Relaxed structures: TiMoGeSi3

In TiMoGeSi3, every Mo atom was replaced by V or W. Each began in the structure of TiMoGeSi3, and the atoms and the lattice relaxed within its symmetry.

TiMoGeSi3 (C2), relaxed in r2SCAN (our DFT code):
{"group": "C2", "cell": {"a": 4.722, "b": 8.387, "c": 4.88, "beta": 118.76}, "sites": [["Ge", "2a", 0, 0.1609, 0], ["Mo", "2a", 0, 0.4982, 0], ["Si", "2a", 0, 0.8422, 0], ["Si", "2b", 0, 0.5961, 0.5], ["Si", "2b", 0, 0.9003, 0.5], ["Ti", "2b", 0, 0.2523, 0.5]]}

TiMoGeSi3 (C2), relaxed in MS0 (VASP):
{"group": "C2", "cell": {"a": 4.726, "b": 8.337, "c": 4.883, "beta": 118.65}, "sites": [["Ge", "2a", 0, 0.1614, 0], ["Mo", "2a", 0, 0.4986, 0], ["Si", "2a", 0, 0.8413, 0], ["Si", "2b", 0, 0.5957, 0.5], ["Si", "2b", 0, 0.901, 0.5], ["Ti", "2b", 0, 0.252, 0.5]]}

TiVGeSi3 (C2), relaxed in r2SCAN (our DFT code):
{"group": "C2", "cell": {"a": 4.724, "b": 8.196, "c": 4.847, "beta": 119.03}, "sites": [["Ge", "2a", 0, 0.1643, 0], ["Si", "2a", 0, 0.8387, 0], ["Si", "2b", 0, 0.5871, 0.5], ["Si", "2b", 0, 0.909, 0.5], ["Ti", "2b", 0, 0.2514, 0.5], ["V", "2a", 0, 0.4994, 0]]}

TiVGeSi3 (C2), relaxed in PBEsol (our DFT code):
{"group": "C2", "cell": {"a": 4.71, "b": 8.141, "c": 4.837, "beta": 119.03}, "sites": [["Ge", "2a", 0, 0.1655, 0], ["Si", "2a", 0, 0.8373, 0], ["Si", "2b", 0, 0.5858, 0.5], ["Si", "2b", 0, 0.9104, 0.5], ["Ti", "2b", 0, 0.2512, 0.5], ["V", "2a", 0, 0.4998, 0]]}

TiWGeSi3 (C2), relaxed in PBEsol (our DFT code):
{"group": "C2", "cell": {"a": 4.707, "b": 8.307, "c": 4.877, "beta": 118.64}, "sites": [["Ge", "2a", 0, 0.1617, 0], ["Si", "2a", 0, 0.8406, 0], ["Si", "2b", 0, 0.5959, 0.5], ["Si", "2b", 0, 0.9011, 0.5], ["Ti", "2b", 0, 0.2521, 0.5], ["W", "2a", 0, 0.4986, 0]]}

TiWGeSi3 (C2), relaxed in MS0 (VASP):
{"group": "C2", "cell": {"a": 4.718, "b": 8.376, "c": 4.866, "beta": 118.59}, "sites": [["Ge", "2a", 0, 0.1583, 0], ["Si", "2a", 0, 0.842, 0], ["Si", "2b", 0, 0.5989, 0.5], ["Si", "2b", 0, 0.8997, 0.5], ["Ti", "2b", 0, 0.2527, 0.5], ["W", "2a", 0, 0.4984, 0]]}
